Relaxed structures: MgHfN2

Films of MgHfN2 with (110) faces were cut to different thicknesses. Each has the bulk's composition, and bare surfaces. The in-plane lattice was held at the bulk's, and all atoms relaxed.

The (110) surface of MgHfN2 (I-42d), 3.4 Å film, relaxed in PBE (VASP):
8
Lattice="5.9361 0 0 -1.9727 5.5987 0 0 0 14.8083" pbc="T T F"
Hf 0.963 5.558 6.471
N 0.963 3.633 6.552
N 4.756 0.698 6.864
Mg -0.731 2.708 7.029
Mg 2.237 2.708 7.78
N 1.787 0.698 7.945
N 3.931 3.633 8.257
Hf 3.931 5.558 8.337

The (110) surface of MgHfN2 (I-42d), 5.1 Å film, relaxed in PBE (VASP):
12
Lattice="5.9361 0 0 -1.9727 5.5987 0 0 0 16.5232" pbc="T T F"
Hf 2.978 0.053 6.419
N 0.979 3.735 6.623
N 4.867 0.689 6.677
Mg -0.752 2.726 6.949
N 1.965 0.7 8.074
Mg 1.967 2.81 8.262
Hf -1.945 5.579 8.262
N 3.956 3.512 8.45
Mg 1.143 5.402 9.574
N 4.931 0.78 9.846
N 0.766 3.434 9.901
Hf 4.903 2.772 10.104

The (110) surface of MgHfN2 (I-42d), 6.9 Å film, relaxed in PBE (VASP):
16
Lattice="5.9361 0 0 -1.9727 5.5987 0 0 0 18.2381" pbc="T T F"
Hf 2.938 0.021 6.486
N 4.835 0.675 6.632
N 0.965 3.695 6.647
Mg -0.772 2.692 6.832
N 1.922 0.673 8.13
Hf 3.948 5.535 8.201
Mg 1.978 2.825 8.267
N 3.994 3.479 8.352
N 4.981 0.68 9.887
Mg 2.964 0.026 9.971
Hf 4.934 2.735 10.038
N 0.936 3.472 10.108
Mg -1.759 5.491 11.406
N 1.951 0.896 11.591
N 3.849 3.474 11.606
Hf 1.952 2.821 11.752

The (110) surface of MgHfN2 (I-42d), 8.6 Å film, relaxed in PBE (VASP):
20
Lattice="5.9361 0 0 -1.9727 5.5987 0 0 0 19.953" pbc="T T F"
Hf 2.966 0.062 6.5
N 0.986 3.731 6.605
N 4.863 0.714 6.661
Mg -0.758 2.741 6.8
N 1.962 0.693 8.163
Mg 2.004 2.856 8.214
Hf -1.967 5.588 8.244
N 4.002 3.531 8.313
N 4.992 0.729 9.922
Hf -0.97 2.788 9.976
N 0.98 3.447 10.03
Mg 1 5.596 9.976
N 3.945 3.45 11.64
Hf 1.994 2.798 11.709
Mg 3.917 5.559 11.739
N 1.98 0.719 11.79
Mg -0.855 2.603 13.152
N 4.727 0.629 13.348
N 0.951 3.574 13.292
Hf 0.936 5.58 13.453
